Relaxed structures: UFeGa5

A uniaxial stress strained UFeGa5 along [110]. Positive strain is tensile. Indices refer to the conventional cell of the ordered crystal (P4/mmm). The atoms and the rest of the lattice relaxed, so that the only stress is the imposed one.

UFeGa5 (P4/mmm), +1% uniaxial strain along [110], spin-polarized, relaxed in PBEsol:
{"group": "Cmmm", "cell": {"a": 5.928, "b": 5.999, "c": 6.573}, "sites": [["Fe", "2d", 0, 0, 0.5], ["Ga", "2b", 0, 0.5, 0], ["Ga", "8m", 0.25, 0.25, 0.3082], ["U", "2a", 0, 0, 0]]}

UFeGa5 (P4/mmm), +2% uniaxial strain along [110], spin-polarized, relaxed in PBEsol:
{"group": "Cmmm", "cell": {"a": 5.916, "b": 6.058, "c": 6.554}, "sites": [["Fe", "2d", 0, 0, 0.5], ["Ga", "2b", 0, 0.5, 0], ["Ga", "8m", 0.25, 0.25, 0.308], ["U", "2a", 0, 0, 0]]}

UFeGa5 (P4/mmm), +3% uniaxial strain along [110], spin-polarized, relaxed in PBEsol (doubtful):
{"group": "Cmmm", "cell": {"a": 5.905, "b": 6.118, "c": 6.534}, "sites": [["Fe", "2d", 0, 0, 0.5], ["Ga", "2b", 0, 0.5, 0], ["Ga", "8m", 0.25, 0.25, 0.3078], ["U", "2a", 0, 0, 0]]}

UFeGa5 (P4/mmm), +3% uniaxial strain along [110], other dimensions held, spin-polarized, relaxed in PBEsol (doubtful):
{"group": "Cmmm", "cell": {"a": 5.94, "b": 6.118, "c": 6.593}, "sites": [["Fe", "2d", 0, 0, 0.5], ["Ga", "2b", 0, 0.5, 0], ["Ga", "8m", 0.25, 0.25, 0.3083], ["U", "2a", 0, 0, 0]]}
